Relaxed structures: MgSb2O6

Biaxial strain was applied to MgSb2O6 in the (001) plane. Positive strain is tensile. The atoms and the rest of the lattice relaxed, so that the only stress is the imposed one.

MgSb2O6 (P42/mnm), relaxed in PBE (VASP):
{"group": "P4_2/mnm", "cell": {"a": 4.727, "c": 9.38}, "sites": [["Mg", "2a", 0, 0, 0], ["O", "4f", 0.1901, 0.8099, 0.5], ["O", "8j", 0.1974, 0.8026, 0.1712], ["Sb", "4e", 0, 0, 0.3323]]}

MgSb2O6 (P42/mnm), -1.5% biaxial strain in the (001) plane, relaxed in PBE (VASP):
{"group": "P4_2/mnm", "cell": {"a": 4.657, "c": 9.466}, "sites": [["Mg", "2a", 0, 0, 0], ["O", "4f", 0.1914, 0.8086, 0.5], ["O", "8j", 0.1966, 0.8034, 0.1711], ["Sb", "4e", 0, 0, 0.3332]]}

MgSb2O6 (P42/mnm), +1.5% biaxial strain in the (001) plane, relaxed in PBE (VASP):
{"group": "P4_2/mnm", "cell": {"a": 4.798, "c": 9.304}, "sites": [["Mg", "2a", 0, 0, 0], ["O", "4f", 0.1885, 0.8115, 0.5], ["O", "8j", 0.1979, 0.8021, 0.1712], ["Sb", "4e", 0, 0, 0.3315]]}

MgSb2O6 (P42/mnm), +3% biaxial strain in the (001) plane, relaxed in PBE (VASP):
{"group": "P4_2/mnm", "cell": {"a": 4.869, "c": 9.238}, "sites": [["Mg", "2a", 0, 0, 0], ["O", "4f", 0.1867, 0.8133, 0.5], ["O", "8j", 0.1979, 0.8021, 0.1713], ["Sb", "4e", 0, 0, 0.3306]]}

MgSb2O6 (P42/mnm), +3% biaxial strain in the (001) plane, other dimensions held, relaxed in PBE (VASP):
{"group": "P4_2/mnm", "cell": {"a": 4.869, "c": 9.38}, "sites": [["Mg", "2a", 0, 0, 0], ["O", "4f", 0.1861, 0.8139, 0.5], ["O", "8j", 0.1975, 0.8025, 0.1721], ["Sb", "4e", 0, 0, 0.3311]]}
